Computed properties of V2CO (R3m)

V2CO was built from Ti2CO (R3m) by replacing Ti by V.

We optimised the atoms and lattice with plane-wave r2SCAN in our DFT code, keeping the symmetry. For comparison we relaxed it with PBEsol (our DFT code).

Computing times, on virtual CPUs of a shared AMD EPYC server
Method | k-points | One run
r2SCAN (our DFT code) | 13×13×13 | 30 s on 1 CPU
PBEsol (our DFT code) | 13×13×13 | 24 s on 1 CPU
OFR2 (VASP) | 13×13×13 | not given
revTPSS (VASP) | 13×13×13 | not given
HSEsol (our DFT code) | 7×7×7 | 42 s on 1 CPU
HSE06 (VASP) | 12×12×12 | not given
RPA@r2SCAN (VASP) | n/a | not given
PBEsol+DMFT (w2dynamics) | 18×18×18 | not given
One run is the wall time to compute the 4-atom cell from scratch, at fixed geometry with those k-points, plus any analysis of its bands, orbitals and charges, which differs between methods. HSE06 (VASP) takes its exact exchange from every second k-point along each axis. The RPA's time for a cell covers about twenty starts of its program, on the primitive cell and several k-meshes, which count as one run. DMFT's k-points and times are for primitive cells, which can have fewer atoms, and one run covers its bands and all the iterations of its loop.

The formation energy's elemental references include diamond-cubic C. The plasma energy is the unscreened one, from the bands' slopes on the Fermi surface, which was sampled on a fine grid of its own, and not on the k-mesh. It is not the plasmon's energy, which is shifted by transitions between bands. Among metals that have been measured, Drude fits to optical data mostly come within 10% of such values for simple and noble metals. They are up to about 40% lower for transition metals and their compounds, and lower still for strongly correlated ones. The mean over directions is a root mean square. The resistivity is only the part that phonons cause in a perfect, ordered crystal, by the Boltzmann equation with harmonic phonons and no thermal expansion. In tests, half of 74 compounds measured 1.1 to 2 times r2SCAN's value, or 1.2 to 2.1 times PBEsol's, in part from their defects. A quarter measured more, carbides often several times as much, and a few about a third less than was computed. Oxides are less sure: in IrO₂, both functionals give only about a quarter of a clean crystal's value. With a mean free path under about 3 nm a real metal's resistivity begins to saturate. That is left out, and may be why PBEsol puts titanium's and vanadium's about 25% high. Vanadium's is 60% high in r2SCAN, which makes its coupling too strong. The mean over directions is the inverse of the mean conductivity, and is near a polycrystal's value.

Method | Formation energy (eV/atom) | Volume per atom (Å³) | Resistivity from phonons at 300 K (mean over directions), in μΩ cm | Drude plasma energy (mean over directions), in eV
r2SCAN | −1.297 | 9.06 | n/a | 4.72
PBEsol | −1.232 | 8.87 | 52.3 | 4.88

It has no band gap in r2SCAN, and the states at the Fermi level are mainly V d. It has none in HSE06 either. Dynamical mean-field theory (PBEsol+DMFT in w2dynamics; U = 5.8 eV and J = 0.64 eV on V d; a static U of 8 eV on O p) describes the paramagnet at 600 K. Such results depend on U and J, and some true Mott insulators stay metals. The paramagnet is a Fermi liquid. It has a mass enhancement of 1.3 and no large unscreened d moment.

At 0 K, r2SCAN finds no imaginary vibration in a supercell of 500 atoms. The RPA's numerical error is about 5 meV per atom in a crystal with a clear gap and 15 in one without, or at times three times that, so it doesn't resolve smaller differences. In RPA@r2SCAN (VASP), at the r2SCAN geometry, this crystal's formation energy from the elements is −1.209 eV/atom.

The crystal is trigonal (R3m). Its primitive cell in fractional coordinates:
a, b, c = 2.859, 2.859, 5.375 Å; α, β, γ = 105.43°, 105.43°, 60°
C 0.4079 0.4079 0.2237
O 0.237 0.237 0.7111
V 0.0032 0.0032 0.0095
V 0.8172 0.8172 0.4516